Orthorhombic Tl4MnInF9 from first principles

The starting structure is that of Tl5TiF9 (Pmc21), with Ti replaced by Mn, and the Tl on one of its sites replaced by In.

VASP relaxed the atoms and the lattice in PBE+U, with PBE PAW potentials (F, Mn_pv, In_d, Tl_d), a 520 eV cutoff, Gaussian smearing of 0.05 eV, U = 3.9 eV on Mn d and 3×2×3 k-points along the computed cell's own vectors. r2SCAN was run once at that geometry, with no U, from the same starting spins. The spins are collinear and spin–orbit coupling is left out, so no moment has an orbital part. An atom's moment is the part within a sphere round it, so the atoms' moments needn't add up to the cell's. In a test, such moments on V to Ni lay typically 0.2 to 0.4 μB from measured ordered moments. In a test, a search of spin orders like the one below ended with antiparallel spins for three in four known antiferromagnets, and with parallel ones for seven in eight ferromagnets.

Computing times, on virtual CPUs of a shared Intel Xeon server
Method | k-points | Work | Runs | Total CPU time
PBE+U (VASP) | 3×2×3 | 1 cell of 30 atoms, relaxed | 3 | 2 h
r2SCAN (VASP) | 3×2×3 | 1 cell of 30 atoms, fixed geometry | 1 | 1.7 h
A total includes any relaxation, mostly from another method's geometry, and further runs for band edges, spin states, other properties or references, whose cells and meshes can differ.

The atoms moved far, or the cell changed much in shape, as it relaxed. So its bonds may not be those of the starting structure. The PBE+U formation energy is against the pure elements, each relaxed by the same method but with no U on Mn. It includes the fitted corrections of Wang et al. (2021) that the Materials Project uses: −0.462 eV for each F and −1.668 eV for each Mn. In a test on known compounds, such values lay typically 0.05 eV per atom from measured enthalpies, and over 0.18 in one case of ten. It doesn't show whether the crystal is stable against other compounds.

Property | Method and value
Net spin moment of the 30-atom cell | PBE+U gives 10.00 μB, r2SCAN gives 9.98 μB
Formation energy | PBE+U gives −2.413 eV/atom
Volume | PBE+U gives 18.54 Å³ per atom

In PBE+U the state given has parallel spins, and a gap at the computed k-points. Its spins started with sizes of 5 μB on Mn. The crystal was first relaxed from a start with parallel spins, and one other pattern of signs was then tried at that geometry. The first state is the one given. The other had antiparallel spins that cancel, and lay within 1 meV per atom of Mn of it, above or below. So small a difference leaves the true order open. The relaxation kept the symmetry of the atoms and their starting spins. Any distortions of under 0.02 Å were then averaged out.

The crystal is orthorhombic (Pmc21). Its 30-atom cell in extended XYZ format, in Å:
30
Lattice="7.1682 0 0 0 10.9433 0 0 0 7.0888" pbc="T T T"
F 0 1.043 1.199
F 1.974 3.539 0.871
F 5.194 3.539 0.871
F 3.584 0.994 0.776
F 3.584 6.145 2.461
F 5.536 9.118 2.443
F 1.632 9.118 2.443
F 0 6.438 2.421
F 3.584 2.647 4.456
F 0 9.901 4.744
F 5.194 7.404 4.415
F 1.974 7.404 4.415
F 3.584 9.949 4.321
F 3.584 4.798 6.006
F 1.632 1.826 5.987
F 5.536 1.826 5.987
F 0 4.505 5.966
F 3.584 8.297 0.912
Mn 0 8.202 3.547
Mn 0 2.741 0.003
In 3.584 8.206 3.103
In 3.584 2.738 6.647
Tl 5.409 6.29 0.15
Tl 1.759 6.29 0.15
Tl 1.759 0.799 3.359
Tl 5.409 0.799 3.359
Tl 1.759 4.653 3.694
Tl 5.409 4.653 3.694
Tl 1.759 10.144 6.903
Tl 5.409 10.144 6.903

Spin moments in μB, in the same order of atoms:
PBE+U: 0.02 0.01 0.01 0.00 0.00 0.02 0.02 0.02 0.00 0.02 0.01 0.01 0.00 0.00 0.02 0.02 0.02 0.00 4.67 4.67 0.00 0.00 0.00 0.00 0.00 0.00 0.00 0.00 0.00 0.00
r2SCAN: 0.03 0.02 0.02 0.00 0.00 0.03 0.03 0.03 0.00 0.03 0.02 0.02 0.00 0.00 0.03 0.03 0.03 0.00 4.61 4.61 0.00 0.00 0.00 0.00 0.00 0.00 0.00 0.00 0.00 0.00